LiMgFe4O8 (F-43m)

LiMgFe4O8 was derived from LiV2O4 (Fd-3m) by replacing V by Fe, then replacing 50% of the Li by Mg in an ordered pattern.

We optimised the atoms and lattice with plane-wave PBEsol in Quantum ESPRESSO, keeping the symmetry. We then ran the hybrid HSE06 (VASP) and PBEsol+U (VASP; U = 4.3 eV on Fe d) on the result.

Computing times, on virtual CPUs of a shared server
Method | k-points | One run
PBEsol (Quantum ESPRESSO) | 7×7×7 | 2.8 min on 8 CPUs
PBEsol+U (VASP) | 7×7×7 | not given
r2SCAN (VASP) | 7×7×7 | not given
HSE06 (VASP) | 4×4×4 | not given
One run is the wall time to compute the 14-atom cell from scratch, at fixed geometry with those k-points, plus any analysis of its bands, orbitals and charges, which differs between methods.

A machine-learned potential finds that this structure, once disturbed, distorts and gains at least 12 meV per atom. The density of states is a broadened average over interpolated bands, and can be 20% or more from the value at the Fermi level itself. Bulk LiMgFe4O8 was computed with parallel spins. At its relaxed geometry under PBEsol, one antiparallel start ends about 125 meV per magnetic atom lower, so the moment, gap and stability given are not the ground state's. A review of the runs doubts the volume per atom, density of states, spin moment per atom and formation energy from PBEsol (Quantum ESPRESSO), as the run may have ended in a false, metastable or unconverged electronic or spin state.

data_LiMgFe4O8
_symmetry_space_group_name_H-M 'F-43m'
_symmetry_Int_Tables_number 216
_cell_length_a 8.282
_cell_length_b 8.282
_cell_length_c 8.282
_cell_angle_alpha 90
_cell_angle_beta 90
_cell_angle_gamma 90
loop_
_atom_site_label
_atom_site_fract_x
_atom_site_fract_y
_atom_site_fract_z
Mg1 0.25 0.25 0.75
Li1 0 0 0
O1 0.1127 0.1127 0.6127
O2 0.137 0.137 0.137
Fe1 0.1267 0.1267 0.3733

At 0 K, the machine-learned potential MACE-MPA-0 finds no imaginary vibration at the zone centre.

Method | Formation energy (eV/atom) | Spin moment per atom (μB) | Volume per atom (Å³) | Density of states within 0.4 eV of E_F (states/eV per atom)
PBEsol | −1.530 | 1.06 | 10.15 | 0.97
HSE06 | n/a | 0.36 | n/a | n/a
PBEsol+U | n/a | 1.36 | n/a | 0.28

It has no band gap in PBEsol, and the states at the Fermi level are mainly Fe d and O p. In VASP, PBEsol converged to another spin state. The machine-learned potential MACE-MPA-0 disagrees on the volume per atom, giving 11.27 Å³.